Relaxed structures: PtSe2

In a sheet of PtSe2, every Se atom was replaced by S or Te. Each began in the structure of PtSe2, and the atoms and the in-plane lattice relaxed within its symmetry.

A sheet of PtS2, held on the lattice of PtSe2, relaxed in PBE (GPAW):
3
Lattice="3.7454 0 0 -1.8727 3.2436 0 0 0 15.5595" pbc="T T F"
S 0 2.162 6.641
Pt 0 0 7.78
S 1.873 1.081 8.919
